Relaxed structures: CuAlTe2

In CuAlTe2, one Cu atom in 7 was replaced by Zn, Cd or Pb. All runs used one cell of 28 atoms, in which the atoms and the lattice relaxed.

Zn substituting for Cu in CuAlTe2 (R-3m), 1 in 7, relaxed in PBEsol (GPAW):
{"group": "R-3", "cell": {"a": 10.493, "c": 19.296}, "sites": [["Al", "3a", 0, 0, 0], ["Al", "18f", 0.0509, 0.2383, 0.6658], ["Cu", "18f", 0.046, 0.2371, 0.1664], ["Te", "6c", 0, 0, 0.2482], ["Te", "18f", 0.0473, 0.2377, 0.9141], ["Te", "18f", 0.0499, 0.2434, 0.4183], ["Zn", "3b", 0, 0, 0.5]]}

Cd substituting for Cu in CuAlTe2 (R-3m), 1 in 7, relaxed in PBEsol (GPAW):
{"group": "R-3", "cell": {"a": 10.54, "c": 19.379}, "sites": [["Al", "3b", 0, 0, 0.5], ["Al", "18f", 0.0549, 0.8161, 0.1645], ["Cd", "3a", 0, 0, 0], ["Cu", "18f", 0.0437, 0.8087, 0.6665], ["Te", "6c", 0, 0, 0.2503], ["Te", "18f", 0.046, 0.8095, 0.414], ["Te", "18f", 0.0528, 0.8011, 0.9168]]}

Pb substituting for Cu in CuAlTe2 (R-3m), 1 in 7, relaxed in PBEsol (GPAW):
{"group": "R-3", "cell": {"a": 10.589, "c": 19.541}, "sites": [["Al", "3b", 0, 0, 0.5], ["Al", "18f", 0.0617, 0.8213, 0.1634], ["Cu", "18f", 0.0413, 0.8064, 0.6666], ["Pb", "3a", 0, 0, 0], ["Te", "6c", 0, 0, 0.2487], ["Te", "18f", 0.0445, 0.8093, 0.4143], ["Te", "18f", 0.0568, 0.7956, 0.9153]]}
